Crystal record: Ni6InSb (P4/mmm)

The starting structure is a calculated one from the Alexandria database (agm005742138).

Method
The geometry is from r2SCAN (our DFT code, 500 eV cutoff) under symmetry constraints. Single-point runs followed with the hybrid HSE06 (our DFT code). Values from PBEsol (our DFT code) and the machine-learned potential PET-OMat-S follow a separate relaxation.

Computing times, on virtual CPUs of a shared AMD EPYC server
Method | k-points | One run
r2SCAN (our DFT code) | 11×11×5 | 69 s on 1 CPU
r2SCAN (VASP) | 11×11×5 | not given
PBEsol (our DFT code) | 11×11×5 | 46 s on 1 CPU
TPSS (VASP) | 11×11×5 | not given
SCAN+rVV10 (VASP) | 11×11×5 | not given
HSE06 (our DFT code) | 9×9×4 | 52 s on 6 CPUs
HSE12s (our DFT code) | 9×9×4 | 49 s on 6 CPUs
PET-OMat-S | n/a | under 1 s on 1 CPU
PBEsol+DMFT (w2dynamics) | 12×12×6 | not given
One run is the wall time to compute the 8-atom cell from scratch, at fixed geometry with those k-points, plus any analysis of its bands, orbitals and charges, which differs between methods. DMFT's k-points and times are for primitive cells, which can have fewer atoms, and one run covers its bands and all the iterations of its loop.

The properties listed below are for a state with no moment on Ni. HSE06 tends to make a metal's bands too wide and its moments too large, so a GGA is often nearer to measurement. The density of states is a broadened average over interpolated bands, and can be 20% or more from the value at the Fermi level itself.

Structure
The crystal is tetragonal (P4/mmm). Its primitive cell in extended XYZ format, in Å:
8
Lattice="3.6896 0 0 0 3.6896 0 0 0 7.3767" pbc="T T T"
Ni 0 0 0
Ni 0 0 3.688
Ni 0 1.845 1.873
Ni 0 1.845 5.503
Ni 1.845 0 1.873
Ni 1.845 0 5.503
In 1.845 1.845 0
Sb 1.845 1.845 3.688

Stability
At 0 K, PBEsol finds no imaginary vibration at the zone centre.

Properties
Property | r2SCAN | HSE06 | PBEsol | PET-OMat-S
Formation energy (eV/atom) | −0.090 | n/a | −0.153 | −0.117
Volume per atom (Å³) | 12.55 | n/a | 12.43 | 12.90
Bulk modulus (GPa) | n/a | n/a | n/a | 168
Density of states at E_F (states/eV per atom) | 0.69 | 0.41 | 0.70 | n/a
Highest phonon at Γ (cm⁻¹) | n/a | n/a | 262 | 250

It has no band gap in r2SCAN, and the states at the Fermi level are mainly Ni d. It has none in HSE06 or HSE12s either. Dynamical mean-field theory (PBEsol+DMFT in w2dynamics; U = 8.5 eV and J = 0.93 eV on Ni d; a static U of 2 eV on Sb p) describes the paramagnet at 600 K. Such results depend on U and J, and some true Mott insulators stay metals. The paramagnet is a Fermi liquid. It has a mass enhancement of 1.7 and no large unscreened d moment.